Relaxed structures: Ba2Pt6SnGe

One point defect at a time was put into Ba2Pt6SnGe: Ba vacancy; Ge-on-Pt antisite (site 2 of 2); Pt interstitial. The perfect cell has 30 atoms. Its lattice was held, and the atoms relaxed.

Ba2Pt6SnGe (C2/m), relaxed in r2SCAN:
{"group": "C2/m", "cell": {"a": 12.467, "b": 5.668, "c": 8.536, "beta": 130.43}, "sites": [["Ba", "4i", 0.2481, 0, 0.8058], ["Ge", "2d", 0, 0.5, 0.5], ["Pt", "4i", 0.2474, 0.5, 0.6221], ["Pt", "8j", 0.0344, 0.2512, 0.2931], ["Sn", "2a", 0, 0, 0]]}

Ba2Pt6SnGe (C2/m), relaxed in PBEsol:
{"group": "C2/m", "cell": {"a": 12.41, "b": 5.59, "c": 8.555, "beta": 130.85}, "sites": [["Ba", "4i", 0.2484, 0, 0.8022], ["Ge", "2d", 0, 0.5, 0.5], ["Pt", "4i", 0.2477, 0.5, 0.615], ["Pt", "8j", 0.0304, 0.2507, 0.2896], ["Sn", "2a", 0, 0, 0]]}

A neutral Ba vacancy in Ba2Pt6SnGe (C2/m), 30-atom cell, relaxed in r2SCAN:
29
Lattice="-5.5469 0 6.4886 6.9198 0 6.5092 6.2334 8.5022 0.0103" pbc="T T T"
Ba 2.133 2.76 1.157
Pt 5.068 4.291 1.92
Pt 5.021 7.095 1.905
Pt 1.009 0 2.501
Ge 3.455 0 3.258
Ge 3.464 5.676 3.285
Pt -0.394 2.748 4.053
Pt 5.839 5.755 4.064
Pt 1.887 1.401 4.602
Pt 1.859 4.203 4.565
Pt 1.851 7.051 4.584
Pt 8.121 7.102 4.613
Ba 4.876 2.855 5.232
Sn -5.524 0 6.495
Sn 0.621 2.771 6.495
Sn 6.854 5.732 6.505
Ba 2.82 5.742 7.656
Ba 2.735 0 7.782
Pt 5.707 1.407 8.404
Pt 5.755 4.211 8.419
Pt -0.494 1.452 8.508
Pt 5.739 7.05 8.518
Pt 1.764 2.879 8.931
Pt 7.998 5.624 8.941
Ge 4.15 2.826 9.784
Pt 0.329 0 10.571
Pt 2.537 1.451 11.083
Pt 2.546 4.299 11.064
Ba 5.562 5.647 11.731

A neutral Ba vacancy in Ba2Pt6SnGe (C2/m), 30-atom cell, relaxed in PBEsol:
29
Lattice="-5.5641 0 6.4987 6.8456 0 6.4376 6.2048 8.3855 -0.0305" pbc="T T T"
Ba 2.076 2.742 1.185
Pt 4.957 6.996 1.831
Pt 5 4.224 1.853
Pt 0.937 0 2.539
Ge 3.415 0 3.217
Ge 3.433 5.603 3.251
Pt 5.842 5.672 3.949
Pt -0.363 2.714 3.98
Pt 1.888 1.388 4.591
Pt 1.853 4.152 4.562
Pt 1.843 6.957 4.578
Pt 8.092 6.998 4.561
Ba 4.845 2.815 5.155
Sn 6.773 5.66 6.426
Sn -5.532 0 6.507
Sn 0.569 2.725 6.457
Ba 2.655 0 7.75
Ba 2.716 5.643 7.654
Pt 5.598 1.39 8.299
Pt 5.64 4.162 8.321
Pt 5.624 6.953 8.422
Pt -0.581 1.433 8.452
Pt 1.656 2.832 8.926
Pt 7.861 5.554 8.896
Ge 4.074 2.783 9.719
Pt 0.302 0 10.481
Pt 2.484 1.428 11.046
Pt 2.494 4.234 11.03
Ba 5.486 5.571 11.623

A neutral Ge-on-Pt antisite (site 2 of 2) in Ba2Pt6SnGe (C2/m), 30-atom cell, relaxed in r2SCAN:
30
Lattice="-5.5469 0 6.4886 6.9198 0 6.5092 6.2334 8.5022 0.0103" pbc="T T T"
Sn 0.013 0.011 0.007
Ba 2.045 2.835 1.309
Pt 5.02 4.27 1.917
Pt 5.061 7.079 1.928
Pt 1.096 0.004 2.453
Ge 3.459 5.659 3.27
Ge 3.451 0.1 3.444
Pt -0.401 2.859 4.039
Pt 5.864 5.662 4.074
Pt 1.843 1.465 4.626
Pt 1.854 4.27 4.567
Pt 1.939 7.08 4.639
Pt 8.125 7.086 4.614
Ba -1.364 0.009 5.16
Ba 4.888 2.836 5.196
Sn 0.614 2.843 6.504
Sn 7.02 5.587 6.486
Ba 2.825 0.045 7.7
Ba 2.698 5.641 7.757
Pt -0.504 1.313 8.36
Pt 5.749 1.44 8.395
Pt 5.699 4.269 8.402
Ge 5.775 7.124 8.425
Pt 1.706 2.808 8.941
Pt 7.88 5.812 9.015
Ge 4.127 2.815 9.706
Pt 6.579 8.361 10.5
Pt 2.55 1.395 11.06
Pt 2.589 4.212 11.053
Ba 5.513 5.637 11.81

A neutral Ge-on-Pt antisite (site 2 of 2) in Ba2Pt6SnGe (C2/m), 30-atom cell, relaxed in PBEsol:
30
Lattice="-5.5641 0 6.4987 6.8456 0 6.4376 6.2048 8.3855 -0.0305" pbc="T T T"
Ba 2.005 2.794 1.32
Pt 4.949 4.192 1.863
Pt 5 6.983 1.866
Pt 1.036 0.008 2.474
Ge 3.425 5.582 3.232
Ge 3.43 0.101 3.42
Pt -0.382 2.833 3.974
Pt 5.856 5.578 3.975
Pt 1.828 1.446 4.617
Pt 1.842 4.214 4.564
Pt 1.944 6.984 4.645
Pt 8.084 6.989 4.558
Ba -1.362 0.01 5.106
Ba 4.853 2.801 5.128
Sn 6.853 0.015 6.44
Sn 6.973 5.511 6.42
Sn 0.562 2.8 6.471
Ba 2.739 0.047 7.673
Ba 2.58 5.56 7.735
Pt -0.591 1.285 8.308
Pt 5.646 1.432 8.296
Pt 5.579 4.254 8.319
Ge 5.641 7.003 8.32
Pt 1.595 2.758 8.936
Pt 7.76 5.748 8.972
Ge 4.046 2.782 9.628
Pt 6.528 8.225 10.368
Pt 2.498 1.37 11.018
Pt 2.531 4.148 11.011
Ba 5.424 5.559 11.711

A neutral Pt interstitial in Ba2Pt6SnGe (C2/m), 30-atom cell, relaxed in r2SCAN:
31
Lattice="-5.5469 0 6.4886 6.9198 0 6.5092 6.2334 8.5022 0.0103" pbc="T T T"
Ba 1.754 2.849 1.619
Pt 4.883 4.244 1.794
Pt 5.023 7.057 1.88
Pt 7.239 8.447 2.497
Ge 3.458 5.692 3.228
Pt -0.29 2.849 3.928
Pt 5.986 5.507 3.907
Pt 1.878 1.347 4.636
Pt 1.878 4.351 4.636
Pt 1.908 7.142 4.587
Pt 8.141 7.058 4.598
Ba 4.831 2.849 5.232
Ba 4.93 8.383 5.175
Pt -1.996 2.849 6.011
Sn 0.781 2.849 6.499
Sn 6.926 5.669 6.49
Ba 2.725 0.021 7.767
Ba 2.725 5.677 7.767
Pt -0.664 1.454 8.282
Pt 5.663 1.381 8.393
Pt 5.663 4.316 8.393
Pt 5.709 7.143 8.379
Pt 1.638 2.849 9.046
Pt 7.926 5.753 8.996
Ge 4.111 2.849 9.636
Ge -2.089 0.005 9.716
Pt 0.439 0.191 10.395
Pt 2.709 1.471 11.197
Pt 2.709 4.226 11.197
Ba 5.617 5.817 11.674
Sn 1.379 0.029 12.979

A neutral Pt interstitial in Ba2Pt6SnGe (C2/m), 30-atom cell, relaxed in PBEsol:
31
Lattice="-5.5641 0 6.4987 6.8456 0 6.4376 6.2048 8.3855 -0.0305" pbc="T T T"
Ba 1.721 2.81 1.603
Pt 4.817 4.189 1.717
Pt 4.969 6.959 1.823
Pt 7.147 8.345 2.483
Ge 3.422 5.608 3.198
Pt 5.97 5.414 3.81
Pt -0.311 2.81 3.912
Pt 8.095 6.958 4.538
Pt 1.868 1.35 4.614
Pt 1.868 4.269 4.614
Pt 1.89 7.047 4.568
Ba 4.9 8.264 5.095
Ba 4.788 2.81 5.168
Pt -2.027 2.81 6.006
Sn 6.848 0.03 6.418
Sn 6.848 5.589 6.418
Sn 0.752 2.81 6.484
Ba 2.652 0.006 7.733
Ba 2.652 5.614 7.733
Pt -0.747 1.431 8.216
Pt 5.562 1.373 8.299
Pt 5.562 4.247 8.299
Pt 5.61 7.046 8.291
Pt 7.788 5.66 8.951
Pt 1.52 2.81 9.056
Ge 4.016 2.81 9.568
Ge -2.142 0.012 9.697
Pt 0.406 0.206 10.309
Pt 2.659 1.443 11.16
Pt 2.659 4.176 11.16
Ba 5.541 5.741 11.563
